Relaxed structures: Te

Films of Te with (0001) faces were cut to different thicknesses. Each has the bulk's composition, and bare surfaces. The in-plane lattice was held at the bulk's, and all atoms relaxed.

The (0001) surface of Te (P3121), 4.0 Å film, relaxed in PBEsol (GPAW):
2
Lattice="4.2967 0 0 -2.1483 3.721 0 0 0 14.9872" pbc="T T F"
Te 0.59 1.035 6.708
Te 3.106 0.007 8.28

The (0001) surface of Te (P3121), 7.9 Å film, relaxed in PBEsol (GPAW):
4
Lattice="4.2967 0 0 -2.1483 3.721 0 0 0 18.9615" pbc="T T F"
Te 0.502 1.221 6.698
Te 2.881 0.001 8.573
Te -1.439 2.496 10.389
Te 0.806 1.045 12.263

The (0001) surface of Te (P3121), 11.9 Å film, relaxed in PBEsol (GPAW):
6
Lattice="4.2967 0 0 -2.1483 3.721 0 0 0 22.9359" pbc="T T F"
Te 0.716 1.24 6.722
Te 0.716 3.72 8.481
Te -1.432 2.48 10.247
Te 0.716 1.241 12.689
Te 2.864 0.001 14.455
Te -1.432 2.481 16.214

The (0001) surface of Te (P3121), 15.9 Å film, relaxed in PBEsol (GPAW):
8
Lattice="4.2967 0 0 -2.1483 3.721 0 0 0 26.9103" pbc="T T F"
Te 0.579 1.128 6.902
Te 3 0.045 8.614
Te 2.852 2.441 10.492
Te 0.58 1.129 12.56
Te 3.029 0.062 14.351
Te -1.391 2.471 16.419
Te 0.609 1.145 18.296
Te 3.03 0.063 20.008
